Relaxed structures: La2CuO4

In La2CuO4, one O atom in 20 (6-fold site) was replaced by H, As or Br. All runs used one cell of 35 atoms, in which the atoms and the lattice relaxed.

H substituting for O (6-fold site) in La2CuO4 (I4/mmm), 1 in 20, relaxed in r2SCAN:
{"group": "C2/m", "cell": {"a": 12.543, "b": 12.579, "c": 8.89, "beta": 134.06}, "sites": [["Cu", "2b", 0, 0.5, 0], ["Cu", "4i", 0.0938, 0, 0.4018], ["Cu", "4i", 0.1972, 0.5, 0.8015], ["H", "2c", 0, 0, 0.5], ["La", "4g", 0, 0.1457, 0], ["La", "8j", 0.102, 0.3519, 0.4039], ["La", "8j", 0.2067, 0.1503, 0.808], ["O", "2d", 0, 0.5, 0.5], ["O", "4h", 0, 0.2432, 0.5], ["O", "4i", 0.0913, 0.5, 0.8914], ["O", "4i", 0.0961, 0, 0.8786], ["O", "4i", 0.2001, 0, 0.2895], ["O", "4i", 0.2178, 0.5, 0.317], ["O", "8j", 0.0999, 0.2515, 0.9002], ["O", "8j", 0.1982, 0.2472, 0.2989]]}

H substituting for O (6-fold site) in La2CuO4 (I4/mmm), 1 in 20, relaxed in PBEsol:
{"group": "C2/m", "cell": {"a": 12.448, "b": 12.469, "c": 8.82, "beta": 134.17}, "sites": [["Cu", "2b", 0, 0.5, 0], ["Cu", "4i", 0.0946, 0, 0.4022], ["Cu", "4i", 0.1983, 0.5, 0.8025], ["H", "2c", 0, 0, 0.5], ["La", "4g", 0, 0.1457, 0], ["La", "8j", 0.1018, 0.3521, 0.4037], ["La", "8j", 0.2066, 0.15, 0.8079], ["O", "2d", 0, 0.5, 0.5], ["O", "4h", 0, 0.2431, 0.5], ["O", "4i", 0.0908, 0.5, 0.8904], ["O", "4i", 0.0973, 0, 0.8806], ["O", "4i", 0.1996, 0, 0.2909], ["O", "4i", 0.2152, 0.5, 0.3134], ["O", "8j", 0.0998, 0.2512, 0.9001], ["O", "8j", 0.1982, 0.2474, 0.2988]]}

H substituting for O (6-fold site) in La2CuO4 (I4/mmm), 1 in 20, relaxed in r2SCAN+D3(BJ)-ATM:
{"group": "C2/m", "cell": {"a": 12.52, "b": 12.539, "c": 8.872, "beta": 134.14}, "sites": [["Cu", "2b", 0, 0.5, 0], ["Cu", "4i", 0.0946, 0, 0.402], ["Cu", "4i", 0.1978, 0.5, 0.8018], ["H", "2c", 0, 0, 0.5], ["La", "4g", 0, 0.1456, 0], ["La", "8j", 0.1019, 0.3521, 0.4037], ["La", "8j", 0.2066, 0.15, 0.8079], ["O", "2d", 0, 0.5, 0.5], ["O", "4h", 0, 0.2431, 0.5], ["O", "4i", 0.0917, 0.5, 0.8916], ["O", "4i", 0.0964, 0, 0.8798], ["O", "4i", 0.1999, 0, 0.2905], ["O", "4i", 0.2159, 0.5, 0.315], ["O", "8j", 0.0999, 0.2514, 0.9002], ["O", "8j", 0.1982, 0.2473, 0.2989]]}

H substituting for O (6-fold site) in La2CuO4 (I4/mmm), 1 in 20, relaxed in HSE06:
{"group": "C2/m", "cell": {"a": 12.518, "b": 12.519, "c": 8.896, "beta": 133.27}, "sites": [["Cu", "2b", 0, 0.5, 0], ["Cu", "4i", 0.0819, 0, 0.4004], ["Cu", "4i", 0.1894, 0.5, 0.7962], ["H", "2c", 0, 0, 0.5], ["La", "4g", 0, 0.1454, 0], ["La", "8j", 0.1033, 0.3506, 0.4046], ["La", "8j", 0.2087, 0.152, 0.8097], ["O", "2d", 0, 0.5, 0.5], ["O", "4h", 0, 0.2429, 0.5], ["O", "4i", 0.0833, 0.5, 0.8806], ["O", "4i", 0.0967, 0, 0.8686], ["O", "4i", 0.204, 0, 0.2804], ["O", "4i", 0.241, 0.5, 0.3359], ["O", "8j", 0.0992, 0.2517, 0.9002], ["O", "8j", 0.1973, 0.2454, 0.2991]]}

As substituting for O (6-fold site) in La2CuO4 (I4/mmm), 1 in 20, relaxed in r2SCAN:
{"group": "C2/m", "cell": {"a": 12.817, "b": 12.892, "c": 8.938, "beta": 133.77}, "sites": [["As", "2c", 0, 0, 0.5], ["Cu", "2b", 0, 0.5, 0], ["Cu", "4i", 0.1367, 0, 0.4172], ["Cu", "4i", 0.1889, 0.5, 0.7967], ["La", "4g", 0, 0.1469, 0], ["La", "8j", 0.0975, 0.3499, 0.3984], ["La", "8j", 0.2092, 0.1585, 0.8078], ["O", "2d", 0, 0.5, 0.5], ["O", "4h", 0, 0.2565, 0.5], ["O", "4i", 0.0712, 0, 0.8047], ["O", "4i", 0.1101, 0.5, 0.913], ["O", "4i", 0.1824, 0.5, 0.3028], ["O", "4i", 0.1918, 0, 0.256], ["O", "8j", 0.0984, 0.2472, 0.8992], ["O", "8j", 0.1977, 0.2441, 0.2999]]}

As substituting for O (6-fold site) in La2CuO4 (I4/mmm), 1 in 20, relaxed in PBEsol:
{"group": "C2/m", "cell": {"a": 12.708, "b": 12.777, "c": 8.87, "beta": 133.81}, "sites": [["As", "2c", 0, 0, 0.5], ["Cu", "2b", 0, 0.5, 0], ["Cu", "4i", 0.1356, 0, 0.4138], ["Cu", "4i", 0.19, 0.5, 0.7994], ["La", "4g", 0, 0.147, 0], ["La", "8j", 0.0974, 0.3499, 0.3983], ["La", "8j", 0.2093, 0.1583, 0.8077], ["O", "2d", 0, 0.5, 0.5], ["O", "4h", 0, 0.2554, 0.5], ["O", "4i", 0.0744, 0, 0.8075], ["O", "4i", 0.1098, 0.5, 0.9144], ["O", "4i", 0.1836, 0.5, 0.3036], ["O", "4i", 0.1893, 0, 0.2514], ["O", "8j", 0.0982, 0.2474, 0.8987], ["O", "8j", 0.1978, 0.2441, 0.3003]]}

As substituting for O (6-fold site) in La2CuO4 (I4/mmm), 1 in 20, relaxed in r2SCAN+D3(BJ)-ATM:
{"group": "C2/m", "cell": {"a": 12.791, "b": 12.844, "c": 8.915, "beta": 133.81}, "sites": [["As", "2c", 0, 0, 0.5], ["Cu", "2b", 0, 0.5, 0], ["Cu", "4i", 0.1363, 0, 0.417], ["Cu", "4i", 0.1894, 0.5, 0.7974], ["La", "4g", 0, 0.1465, 0], ["La", "8j", 0.0975, 0.3502, 0.3985], ["La", "8j", 0.2096, 0.1583, 0.8081], ["O", "2d", 0, 0.5, 0.5], ["O", "4h", 0, 0.2564, 0.5], ["O", "4i", 0.0723, 0, 0.8068], ["O", "4i", 0.109, 0.5, 0.9117], ["O", "4i", 0.1832, 0.5, 0.3015], ["O", "4i", 0.1926, 0, 0.2575], ["O", "8j", 0.0983, 0.247, 0.899], ["O", "8j", 0.1976, 0.2441, 0.2999]]}

As substituting for O (6-fold site) in La2CuO4 (I4/mmm), 1 in 20, relaxed in HSE06:
{"group": "C2/m", "cell": {"a": 12.878, "b": 12.852, "c": 9.012, "beta": 134.25}, "sites": [["As", "2c", 0, 0, 0.5], ["Cu", "2b", 0, 0.5, 0], ["Cu", "4i", 0.1345, 0, 0.4152], ["Cu", "4i", 0.1898, 0.5, 0.7939], ["La", "4g", 0, 0.1484, 0], ["La", "8j", 0.0968, 0.3498, 0.3954], ["La", "8j", 0.2078, 0.16, 0.8057], ["O", "2d", 0, 0.5, 0.5], ["O", "4h", 0, 0.2586, 0.5], ["O", "4i", 0.0755, 0, 0.7968], ["O", "4i", 0.103, 0.5, 0.8912], ["O", "4i", 0.1864, 0, 0.248], ["O", "4i", 0.1867, 0.5, 0.3012], ["O", "8j", 0.0985, 0.2464, 0.8996], ["O", "8j", 0.1979, 0.245, 0.3004]]}

Br substituting for O (6-fold site) in La2CuO4 (I4/mmm), 1 in 20, relaxed in r2SCAN:
{"group": "C2/m", "cell": {"a": 12.862, "b": 12.729, "c": 9.092, "beta": 134.96}, "sites": [["Br", "2b", 0, 0.5, 0], ["Cu", "2c", 0, 0, 0.5], ["Cu", "4i", 0.1173, 0.5, 0.8884], ["Cu", "4i", 0.2002, 0, 0.3055], ["La", "4h", 0, 0.3557, 0.5], ["La", "8j", 0.0988, 0.149, 0.9021], ["La", "8j", 0.2144, 0.343, 0.3153], ["O", "2a", 0, 0, 0], ["O", "4g", 0, 0.25, 0], ["O", "4i", 0.0914, 0.5, 0.4023], ["O", "4i", 0.1104, 0, 0.4119], ["O", "4i", 0.1894, 0, 0.8], ["O", "4i", 0.2115, 0.5, 0.7974], ["O", "8j", 0.099, 0.2528, 0.3965], ["O", "8j", 0.1972, 0.2536, 0.7977]]}

Br substituting for O (6-fold site) in La2CuO4 (I4/mmm), 1 in 20, relaxed in PBEsol:
{"group": "C2/m", "cell": {"a": 12.75, "b": 12.606, "c": 9.013, "beta": 134.95}, "sites": [["Br", "2b", 0, 0.5, 0], ["Cu", "2c", 0, 0, 0.5], ["Cu", "4i", 0.1169, 0.5, 0.8885], ["Cu", "4i", 0.1995, 0, 0.3056], ["La", "4h", 0, 0.3557, 0.5], ["La", "8j", 0.0989, 0.1491, 0.902], ["La", "8j", 0.214, 0.3434, 0.315], ["O", "2a", 0, 0, 0], ["O", "4g", 0, 0.2507, 0], ["O", "4i", 0.0918, 0.5, 0.4011], ["O", "4i", 0.1095, 0, 0.4124], ["O", "4i", 0.1909, 0, 0.8016], ["O", "4i", 0.2113, 0.5, 0.7967], ["O", "8j", 0.0988, 0.2529, 0.3963], ["O", "8j", 0.1972, 0.2535, 0.7979]]}

Br substituting for O (6-fold site) in La2CuO4 (I4/mmm), 1 in 20, relaxed in r2SCAN+D3(BJ)-ATM:
{"group": "C2/m", "cell": {"a": 12.828, "b": 12.679, "c": 9.069, "beta": 134.93}, "sites": [["Br", "2b", 0, 0.5, 0], ["Cu", "2c", 0, 0, 0.5], ["Cu", "4i", 0.117, 0.5, 0.8884], ["Cu", "4i", 0.1999, 0, 0.3053], ["La", "4h", 0, 0.3558, 0.5], ["La", "8j", 0.0988, 0.1489, 0.902], ["La", "8j", 0.2145, 0.3434, 0.3155], ["O", "2a", 0, 0, 0], ["O", "4g", 0, 0.2503, 0], ["O", "4i", 0.0926, 0.5, 0.4026], ["O", "4i", 0.1093, 0, 0.4107], ["O", "4i", 0.1899, 0, 0.7997], ["O", "4i", 0.2111, 0.5, 0.797], ["O", "8j", 0.0989, 0.2529, 0.3963], ["O", "8j", 0.1971, 0.2535, 0.7977]]}

Br substituting for O (6-fold site) in La2CuO4 (I4/mmm), 1 in 20, relaxed in HSE06:
{"group": "C2/m", "cell": {"a": 12.84, "b": 12.626, "c": 9.088, "beta": 134.49}, "sites": [["Br", "2b", 0, 0.5, 0], ["Cu", "2c", 0, 0, 0.5], ["Cu", "4i", 0.1181, 0.5, 0.8912], ["Cu", "4i", 0.1979, 0, 0.2976], ["La", "4h", 0, 0.355, 0.5], ["La", "8j", 0.0987, 0.1501, 0.9009], ["La", "8j", 0.2156, 0.3437, 0.3168], ["O", "2a", 0, 0, 0], ["O", "4g", 0, 0.2503, 0], ["O", "4i", 0.109, 0, 0.3961], ["O", "4i", 0.1124, 0.5, 0.4269], ["O", "4i", 0.1825, 0, 0.7771], ["O", "4i", 0.2126, 0.5, 0.8018], ["O", "8j", 0.0989, 0.2523, 0.3973], ["O", "8j", 0.1969, 0.2544, 0.7973]]}
